GaAl4As2Sb3 (Cm)

The starting structure is that of AlSb (F-43m), with 1/5 of the Al replaced by Ga and 2/5 of the Sb replaced by As in one ordered arrangement.

Method
Our DFT code relaxed the cell in HSE06, with our DFT code's soft PAW datasets, plane waves to 420 eV, Gaussian smearing of 0.02 eV. That geometry also served for the hybrid HISS+SOC (our DFT code). A copy was also relaxed with r2SCAN (our DFT code).

Computing times, on virtual CPUs of a shared AMD EPYC server
Method | k-points | One run
HSE06 (our DFT code) | 6×5×6 | 72 s on 8 CPUs
HSE06 (VASP) | 4×3×4 | not given
r2SCAN (our DFT code) | 6×5×6 | 77 s on 2 CPUs
r2SCAN+rVV10 (our DFT code) | 6×5×6 | 71 s on 1 CPU
OFR2 (VASP) | 6×5×6 | not given
HISS+SOC (our DFT code) | 4×3×4 | 2.9 min on 8 CPUs
One run is the wall time to compute the 10-atom cell from scratch, at fixed geometry with those k-points, plus any analysis of its bands, orbitals and charges, which differs between methods. Semilocal runs correct the energies, forces and stresses of HSE06 (VASP) for a coarse k-mesh, and a single run's time leaves them out.

HISS is a doubly range-separated hybrid on PBE, with exact exchange only at middle range.

Structure
The crystal is monoclinic (Cm). Its primitive cell in extended XYZ format, in Å:
10
Lattice="0 -4.2226 0 -1.6217 0 5.7235 -9.368 2.1113 -5.7358" pbc="T T T"
Al -8.169 0 -2.22
Al -6.802 -2.111 1.261
Al -3.9 0 -1.225
Al -2.95 -2.111 2.134
Ga -0.16 0 0.04
As -5.211 -2.111 3.158
As -2.512 0 0.829
Sb -1.342 -2.111 4.26
Sb -7.745 -2.111 -3.729
Sb -6.384 0 -0.263

Ga has 1 As at 2.48 and 3 Sb at 2.63 to 2.65 Å.

Properties
Property | Method and value
Band gap (eV) | HSE06 gives 1.36, r2SCAN gives 1.08, HISS+SOC gives 1.52
Formation energy (eV/atom) | HSE06 gives −0.383, r2SCAN gives −0.373
Volume per atom (Å³) | HSE06 gives 26.57, r2SCAN gives 26.58
Harmonic-mean electron mass (m_e) | r2SCAN gives 0.365
Harmonic-mean hole mass (m_e) | r2SCAN gives 0.28

In HSE06 the gap is direct; the valence edge is mainly Sb p. PBEsol in our DFT code disagrees on the formation energy, giving −0.218 eV/atom.

Stability
At 0 K, PBEsol in our DFT code finds no imaginary vibration at the zone centre.